Relaxed structures: Cd4Zn3Te7

In Cd4Zn3Te7, one Cd atom in 8 (site 4 of 4) was replaced by Sb or Hg. All runs used one cell of 28 atoms, in which the atoms and the lattice relaxed.

Cd4Zn3Te7 (Imm2), relaxed in HSE06:
{"group": "Imm2", "cell": {"a": 4.502, "b": 4.502, "c": 44.937}, "sites": [["Cd", "2a", 0, 0, 0.1392], ["Cd", "2a", 0, 0, 0.2908], ["Cd", "2a", 0, 0, 0.715], ["Cd", "2a", 0, 0, 0.9978], ["Te", "2b", 0, 0.5, 0.0359], ["Te", "2b", 0, 0.5, 0.1771], ["Te", "2b", 0, 0.5, 0.3288], ["Te", "2b", 0, 0.5, 0.4598], ["Te", "2b", 0, 0.5, 0.6012], ["Te", "2b", 0, 0.5, 0.7529], ["Te", "2b", 0, 0.5, 0.8943], ["Zn", "2a", 0, 0, 0.4272], ["Zn", "2a", 0, 0, 0.5685], ["Zn", "2a", 0, 0, 0.8615]]}

Cd4Zn3Te7 (Imm2), relaxed in PBEsol:
{"group": "Imm2", "cell": {"a": 4.448, "b": 4.448, "c": 44.399}, "sites": [["Cd", "2b", 0, 0.5, 0.0023], ["Cd", "2b", 0, 0.5, 0.285], ["Cd", "2b", 0, 0.5, 0.709], ["Cd", "2b", 0, 0.5, 0.8609], ["Te", "2a", 0, 0, 0.0404], ["Te", "2a", 0, 0, 0.1708], ["Te", "2a", 0, 0, 0.3229], ["Te", "2a", 0, 0, 0.4641], ["Te", "2a", 0, 0, 0.6056], ["Te", "2a", 0, 0, 0.747], ["Te", "2a", 0, 0, 0.8991], ["Zn", "2b", 0, 0.5, 0.1383], ["Zn", "2b", 0, 0.5, 0.4316], ["Zn", "2b", 0, 0.5, 0.5729]]}

Sb substituting for Cd (site 4 of 4) in Cd4Zn3Te7 (Imm2), 1 in 8, spin-polarized, relaxed in HSE06:
28
Lattice="-4.4938 4.4865 0 -4.4935 -4.4861 0 2.2467 2.243 23.0193" pbc="T T T"
Te -6.782 0 1.527
Te -2.205 0 1.527
Zn -2.247 -2.243 2.995
Zn -2.247 2.243 2.994
Te -4.494 -2.01 4.472
Te -4.494 2.01 4.472
Sb 0 0 5.985
Cd -4.494 0 6.714
Te -6.776 0 8.347
Te -2.211 0.001 8.347
Cd -2.247 -2.243 10.069
Cd -2.247 2.243 10.07
Te 0 2.231 11.786
Te -4.494 2.255 11.786
Cd -4.494 0 13.469
Cd 0 0 13.498
Te -2.254 0.002 15.209
Te -2.24 4.485 15.209
Zn -2.247 -2.243 16.668
Zn -2.247 2.243 16.675
Te -4.498 2.245 18.163
Te 0.004 2.242 18.163
Zn -4.494 0 19.634
Zn 0 0 19.636
Te -2.247 0.023 21.117
Te -2.247 4.464 21.117
Cd -2.247 -2.243 22.773
Cd -2.247 2.243 22.868

Sb substituting for Cd (site 4 of 4) in Cd4Zn3Te7 (Imm2), 1 in 8, spin-polarized, relaxed in PBEsol:
28
Lattice="-4.4429 4.4459 0 -4.4427 -4.4456 0 2.2213 2.2228 22.6473" pbc="T T T"
Te -6.716 0 1.528
Te -2.17 0 1.528
Zn -2.221 -2.223 2.961
Zn -2.221 2.223 2.961
Te -4.443 -1.941 4.407
Te -4.443 1.941 4.407
Sb 0 0 5.914
Cd -4.443 0 6.566
Te -6.715 -0.001 8.171
Te -2.171 0.001 8.171
Cd -2.221 -2.223 9.887
Cd -2.221 2.223 9.889
Te -4.444 2.229 11.576
Te 0.001 2.217 11.576
Cd -4.443 0 13.258
Cd 0 0 13.275
Te -2.226 0.003 14.969
Te -2.217 4.443 14.969
Zn -2.221 -2.223 16.405
Zn -2.221 2.223 16.417
Te -4.449 2.224 17.873
Te 0.006 2.222 17.873
Zn -4.443 0 19.322
Zn 0 0 19.324
Te -2.222 0.03 20.777
Te -2.221 4.415 20.777
Cd -2.221 -2.223 22.403
Cd -2.221 2.223 22.524

Sb substituting for Cd (site 4 of 4) in Cd4Zn3Te7 (Imm2), 1 in 8, spin-polarized, relaxed in r2SCAN:
28
Lattice="-4.4737 4.4726 0 -4.4745 -4.4734 0 2.2372 2.2367 23.0041" pbc="T T T"
Te -6.76 -0.001 1.525
Te -2.188 0 1.525
Zn -2.237 -2.237 2.981
Zn -2.237 2.236 2.981
Te -4.474 -1.991 4.449
Te -4.474 1.99 4.449
Sb 0 0 5.966
Cd -4.474 0 6.696
Te -6.751 0 8.34
Te -2.197 -0.001 8.34
Cd -2.237 -2.237 10.066
Cd -2.237 2.236 10.066
Te -4.474 2.248 11.79
Te 0 2.224 11.79
Cd -4.474 0 13.477
Cd 0 0 13.508
Te -2.244 0.002 15.224
Te -2.229 4.471 15.224
Zn -2.237 -2.237 16.671
Zn -2.237 2.236 16.68
Te -4.479 2.237 18.156
Te 0.005 2.235 18.156
Zn -4.474 0 19.615
Zn 0 0 19.618
Te -2.238 0.027 21.087
Te -2.236 4.445 21.087
Cd -2.237 -2.237 22.739
Cd -2.237 2.236 22.853

Hg substituting for Cd (site 4 of 4) in Cd4Zn3Te7 (Imm2), 1 in 8, relaxed in HSE06:
28
Lattice="-4.5022 4.5032 0 -4.5022 -4.5032 0 2.2511 2.2516 22.4636" pbc="T T T"
Te -6.753 0 1.612
Te -2.252 0 1.612
Zn -2.251 -2.252 3.08
Zn -2.251 2.252 3.08
Te -4.502 -2.246 4.545
Te -4.502 2.246 4.545
Hg 0 0 6.245
Cd -4.502 0 6.262
Te -6.754 0 7.958
Te -2.25 0 7.958
Cd -2.251 -2.252 9.658
Cd -2.251 2.252 9.658
Te -4.502 2.251 11.362
Te 0 2.253 11.362
Cd -4.502 0 13.064
Cd 0 0 13.062
Te -2.251 0 14.773
Te -2.252 4.503 14.773
Zn -2.251 -2.252 16.239
Zn -2.251 2.252 16.239
Te -4.502 2.252 17.716
Te 0 2.252 17.716
Zn -4.502 0 19.192
Zn 0 0 19.192
Te -2.251 0 20.659
Te -2.251 4.503 20.659
Cd -2.251 -2.252 22.367
Cd -2.251 2.252 22.366

Hg substituting for Cd (site 4 of 4) in Cd4Zn3Te7 (Imm2), 1 in 8, relaxed in PBEsol:
28
Lattice="-4.4494 4.4508 0 -4.4494 -4.4508 0 2.2247 2.2254 22.2036" pbc="T T T"
Te -6.675 0 1.59
Te -2.224 0 1.59
Zn -2.225 -2.225 3.034
Zn -2.225 2.225 3.034
Te -4.449 -2.215 4.474
Te -4.449 2.215 4.474
Cd -4.449 0 6.182
Hg 0 0 6.165
Te -6.671 0 7.868
Te -2.228 0 7.868
Cd -2.225 -2.225 9.552
Cd -2.225 2.225 9.552
Te -4.449 2.225 11.24
Te 0 2.226 11.24
Cd -4.449 0 12.925
Cd 0 0 12.925
Te -2.225 0 14.62
Te -2.225 4.451 14.62
Zn -2.225 -2.225 16.061
Zn -2.225 2.225 16.061
Te -4.45 2.225 17.515
Te 0 2.225 17.515
Zn -4.449 0 18.966
Zn 0 0 18.966
Te -2.225 0.001 20.408
Te -2.225 4.45 20.408
Cd -2.225 -2.225 22.099
Cd -2.225 2.225 22.101

Hg substituting for Cd (site 4 of 4) in Cd4Zn3Te7 (Imm2), 1 in 8, relaxed in r2SCAN:
28
Lattice="-4.4866 4.4881 0 -4.4866 -4.4881 0 2.2433 2.244 22.4508" pbc="T T T"
Te -6.731 0 1.608
Te -2.243 0 1.608
Zn -2.243 -2.244 3.065
Zn -2.243 2.244 3.065
Te -4.487 -2.233 4.518
Te -4.487 2.233 4.518
Cd -4.487 0 6.249
Hg 0 0 6.225
Te -6.728 0 7.953
Te -2.245 0 7.953
Cd -2.243 -2.244 9.658
Cd -2.243 2.244 9.658
Te -4.487 2.243 11.368
Te 0 2.245 11.368
Cd -4.487 0 13.075
Cd 0 0 13.074
Te -2.243 0 14.791
Te -2.243 4.488 14.791
Zn -2.243 -2.244 16.245
Zn -2.243 2.244 16.245
Te -4.487 2.244 17.711
Te 0 2.244 17.711
Zn -4.487 0 19.175
Zn 0 0 19.175
Te -2.243 0.001 20.631
Te -2.243 4.488 20.631
Cd -2.243 -2.244 22.343
Cd -2.243 2.244 22.345
